Relaxed structures: Pt3PdGeSi3

Biaxial strain was applied to Pt3PdGeSi3 in the (001) plane. Positive strain is tensile. Indices refer to the conventional cell of the ordered crystal (Pm). The atoms and the rest of the lattice relaxed, so that the only stress is the imposed one.

Pt3PdGeSi3 (Pm), -0.8% biaxial strain in the (001) plane, relaxed in PBE:
{"group": "Pm", "cell": {"a": 5.635, "b": 3.609, "c": 6.12, "beta": 90.11}, "sites": [["Ge", "1b", 0.8193, 0.5, 0.4155], ["Pd", "1a", 0.4939, 0, 0.3053], ["Pt", "1a", 0.0065, 0, 0.1847], ["Pt", "1b", 0.0029, 0.5, 0.8084], ["Pt", "1b", 0.4975, 0.5, 0.7014], ["Si", "1a", 0.1823, 0, 0.5831], ["Si", "1a", 0.6818, 0, 0.9207], ["Si", "1b", 0.3157, 0.5, 0.0811]]}

Pt3PdGeSi3 (Pm), +0.8% biaxial strain in the (001) plane, relaxed in PBE:
{"group": "Pm", "cell": {"a": 5.726, "b": 3.668, "c": 6.02, "beta": 90.22}, "sites": [["Ge", "1b", 0.8176, 0.5, 0.4116], ["Pd", "1a", 0.4922, 0, 0.306], ["Pt", "1a", 0.0062, 0, 0.1848], ["Pt", "1b", 0.0056, 0.5, 0.8072], ["Pt", "1b", 0.4996, 0.5, 0.7033], ["Si", "1a", 0.1811, 0, 0.5852], ["Si", "1a", 0.6832, 0, 0.9176], ["Si", "1b", 0.3145, 0.5, 0.0843]]}

Pt3PdGeSi3 (Pm), +1.6% biaxial strain in the (001) plane, relaxed in PBE:
{"group": "Pm", "cell": {"a": 5.771, "b": 3.697, "c": 5.974, "beta": 90.27}, "sites": [["Ge", "1b", 0.8168, 0.5, 0.4095], ["Pd", "1a", 0.491, 0, 0.3065], ["Pt", "1a", 0.0058, 0, 0.1847], ["Pt", "1b", 0.0074, 0.5, 0.8064], ["Pt", "1b", 0.5011, 0.5, 0.7045], ["Si", "1a", 0.1802, 0, 0.5862], ["Si", "1a", 0.6837, 0, 0.9162], ["Si", "1b", 0.314, 0.5, 0.0859]]}

Pt3PdGeSi3 (Pm), +1.6% biaxial strain in the (001) plane, other dimensions held, relaxed in PBE:
{"group": "Pm", "cell": {"a": 5.771, "b": 3.697, "c": 6.069, "beta": 90.17}, "sites": [["Ge", "1b", 0.8165, 0.5, 0.4113], ["Pd", "1a", 0.4892, 0, 0.3052], ["Pt", "1a", 0.0039, 0, 0.1846], ["Pt", "1b", 0.0087, 0.5, 0.8057], ["Pt", "1b", 0.5029, 0.5, 0.7059], ["Si", "1a", 0.1819, 0, 0.5854], ["Si", "1a", 0.6847, 0, 0.9175], ["Si", "1b", 0.3122, 0.5, 0.0843]]}
